Relaxed structures: Ti2NbCo6Al3

In Ti2NbCo6Al3, one Ti atom in 8 (next to 4 Al and 8 Co) was replaced by Mg or Ta. All runs used one cell of 48 atoms, in which the atoms and the lattice relaxed.

Ti2NbCo6Al3 (Pmm2), relaxed in r2SCAN:
{"group": "Pmm2", "cell": {"a": 3.764, "b": 3.908, "c": 10.177}, "sites": [["Al", "1b", 0, 0.5, 0.1725], ["Al", "1d", 0.5, 0.5, 0.6694], ["Al", "1d", 0.5, 0.5, 0.9792], ["Co", "1b", 0, 0.5, 0.5136], ["Co", "1b", 0, 0.5, 0.8246], ["Co", "1c", 0.5, 0, 0.1504], ["Co", "1c", 0.5, 0, 0.513], ["Co", "1c", 0.5, 0, 0.8225], ["Co", "1d", 0.5, 0.5, 0.3465], ["Nb", "1a", 0, 0, 0.3513], ["Ti", "1a", 0, 0, 0.6695], ["Ti", "1a", 0, 0, 0.9875]]}

Ti2NbCo6Al3 (Pmm2), relaxed in PBEsol:
{"group": "Pmm2", "cell": {"a": 3.737, "b": 3.89, "c": 10.185}, "sites": [["Al", "1b", 0, 0.5, 0.1728], ["Al", "1d", 0.5, 0.5, 0.6688], ["Al", "1d", 0.5, 0.5, 0.9801], ["Co", "1b", 0, 0.5, 0.5123], ["Co", "1b", 0, 0.5, 0.825], ["Co", "1c", 0.5, 0, 0.1513], ["Co", "1c", 0.5, 0, 0.5125], ["Co", "1c", 0.5, 0, 0.8222], ["Co", "1d", 0.5, 0.5, 0.3468], ["Nb", "1a", 0, 0, 0.3516], ["Ti", "1a", 0, 0, 0.6694], ["Ti", "1a", 0, 0, 0.9871]]}

Mg substituting for Ti (next to 4 Al and 8 Co) in Ti2NbCo6Al3 (Pmm2), 1 in 8, relaxed in r2SCAN:
{"group": "Fmm2", "cell": {"a": 7.84, "b": 15.19, "c": 20.108}, "sites": [["Al", "8b", 0.25, 0.25, 0.4138], ["Al", "8d", 0.249, 0, 0.9137], ["Al", "16e", 0.2471, 0.1236, 0.665], ["Al", "16e", 0.2489, 0.1253, 0.0101], ["Co", "8b", 0.25, 0.25, 0.0878], ["Co", "8b", 0.25, 0.25, 0.2422], ["Co", "8c", 0, 0.1245, 0.4273], ["Co", "8c", 0, 0.1251, 0.243], ["Co", "8c", 0, 0.1252, 0.9257], ["Co", "8c", 0, 0.1255, 0.0885], ["Co", "8c", 0, 0.1278, 0.7457], ["Co", "8c", 0, 0.1284, 0.5854], ["Co", "8d", 0.2438, 0, 0.245], ["Co", "8d", 0.2442, 0, 0.0852], ["Co", "16e", 0.2493, 0.1256, 0.3274], ["Mg", "4a", 0, 0, 0.6644], ["Nb", "4a", 0, 0, 0.3244], ["Nb", "4a", 0, 0, 0.8235], ["Nb", "8c", 0, 0.2499, 0.3242], ["Ti", "4a", 0, 0, 0.007], ["Ti", "4a", 0, 0, 0.165], ["Ti", "4a", 0, 0, 0.507], ["Ti", "8c", 0, 0.2496, 0.5069], ["Ti", "8c", 0, 0.25, 0.665]]}

Mg substituting for Ti (next to 4 Al and 8 Co) in Ti2NbCo6Al3 (Pmm2), 1 in 8, relaxed in PBEsol:
{"group": "Fmm2", "cell": {"a": 7.797, "b": 15.08, "c": 20.16}, "sites": [["Al", "8b", 0.25, 0.25, 0.4136], ["Al", "8d", 0.2487, 0, 0.9135], ["Al", "16e", 0.247, 0.1236, 0.6653], ["Al", "16e", 0.2486, 0.1253, 0.0096], ["Co", "8b", 0.25, 0.25, 0.0878], ["Co", "8b", 0.25, 0.25, 0.2429], ["Co", "8c", 0, 0.1245, 0.4266], ["Co", "8c", 0, 0.125, 0.2433], ["Co", "8c", 0, 0.1252, 0.9248], ["Co", "8c", 0, 0.1257, 0.089], ["Co", "8c", 0, 0.1279, 0.7462], ["Co", "8c", 0, 0.1287, 0.5853], ["Co", "8d", 0.2438, 0, 0.0848], ["Co", "8d", 0.2439, 0, 0.2457], ["Co", "16e", 0.2494, 0.1257, 0.3272], ["Mg", "4a", 0, 0, 0.6644], ["Nb", "4a", 0, 0, 0.3244], ["Nb", "4a", 0, 0, 0.8233], ["Nb", "8c", 0, 0.2495, 0.324], ["Ti", "4a", 0, 0, 0.0073], ["Ti", "4a", 0, 0, 0.1651], ["Ti", "4a", 0, 0, 0.5069], ["Ti", "8c", 0, 0.2496, 0.5073], ["Ti", "8c", 0, 0.2499, 0.6651]]}

Ta substituting for Ti (next to 4 Al and 8 Co) in Ti2NbCo6Al3 (Pmm2), 1 in 8, relaxed in r2SCAN:
{"group": "Fmm2", "cell": {"a": 7.823, "b": 15.021, "c": 20.506}, "sites": [["Al", "8b", 0.25, 0.25, 0.0862], ["Al", "8d", 0.2499, 0, 0.5862], ["Al", "16e", 0.2475, 0.1262, 0.8347], ["Al", "16e", 0.2499, 0.125, 0.9898], ["Co", "8b", 0.25, 0.25, 0.256], ["Co", "8b", 0.25, 0.25, 0.4127], ["Co", "8c", 0, 0.1249, 0.7562], ["Co", "8c", 0, 0.1249, 0.9111], ["Co", "8c", 0, 0.125, 0.0762], ["Co", "8c", 0, 0.125, 0.5755], ["Co", "8c", 0, 0.1257, 0.412], ["Co", "8c", 0, 0.1258, 0.2554], ["Co", "8d", 0.2492, 0, 0.7561], ["Co", "8d", 0.2494, 0, 0.9125], ["Co", "16e", 0.2499, 0.125, 0.6731], ["Nb", "4a", 0, 0, 0.1749], ["Nb", "4a", 0, 0, 0.6751], ["Nb", "8c", 0, 0.2489, 0.6752], ["Ta", "4a", 0, 0, 0.3344], ["Ti", "4a", 0, 0, 0.4948], ["Ti", "4a", 0, 0, 0.8347], ["Ti", "4a", 0, 0, 0.9947], ["Ti", "8c", 0, 0.2492, 0.9944], ["Ti", "8c", 0, 0.2496, 0.3347]]}

Ta substituting for Ti (next to 4 Al and 8 Co) in Ti2NbCo6Al3 (Pmm2), 1 in 8, relaxed in PBEsol:
{"group": "Fmm2", "cell": {"a": 7.792, "b": 14.927, "c": 20.493}, "sites": [["Al", "8b", 0.25, 0.25, 0.4136], ["Al", "8d", 0.2498, 0, 0.4136], ["Al", "16e", 0.2474, 0.1263, 0.1656], ["Al", "16e", 0.25, 0.125, 0.5097], ["Co", "8b", 0.25, 0.25, 0.087], ["Co", "8b", 0.25, 0.25, 0.2447], ["Co", "8c", 0, 0.1248, 0.2441], ["Co", "8c", 0, 0.1249, 0.0888], ["Co", "8c", 0, 0.1249, 0.9236], ["Co", "8c", 0, 0.125, 0.4242], ["Co", "8c", 0, 0.1259, 0.5881], ["Co", "8c", 0, 0.1259, 0.7448], ["Co", "8d", 0.2491, 0, 0.2444], ["Co", "8d", 0.2493, 0, 0.0873], ["Co", "16e", 0.25, 0.1249, 0.3269], ["Nb", "4a", 0, 0, 0.3247], ["Nb", "4a", 0, 0, 0.8249], ["Nb", "8c", 0, 0.2489, 0.3247], ["Ta", "4a", 0, 0, 0.6656], ["Ti", "4a", 0, 0, 0.0054], ["Ti", "4a", 0, 0, 0.1654], ["Ti", "4a", 0, 0, 0.5054], ["Ti", "8c", 0, 0.2492, 0.0057], ["Ti", "8c", 0, 0.2496, 0.6654]]}
